Relaxed structures: PbCdSeTe

In PbCdSeTe, a fraction x of the Se atoms was replaced by S. Every composition used one cell of 12 atoms with 3 of these sites, and the atoms and the lattice relaxed.

PbCdSeTe (Cm), relaxed in PBE (VASP):
{"group": "Cm", "cell": {"a": 7.558, "b": 4.361, "c": 7.536, "beta": 109.6}, "sites": [["Cd", "2a", 0.0054, 0.5, 0.516], ["Pb", "2a", 0.4948, 0.5, 0.9846], ["Se", "2a", 0.242, 0, 0.727], ["Te", "2a", 0.2578, 0.5, 0.2725]]}

PbCdSTe (Cm), relaxed in PBE (VASP):
{"group": "Cm", "cell": {"a": 7.404, "b": 4.272, "c": 7.424, "beta": 109.48}, "sites": [["Cd", "2a", 0.4902, 0, 0.4706], ["Pb", "2a", 0.0076, 0, 0.0225], ["S", "2a", 0.2592, 0.5, 0.277], ["Te", "2a", 0.243, 0, 0.7299]]}
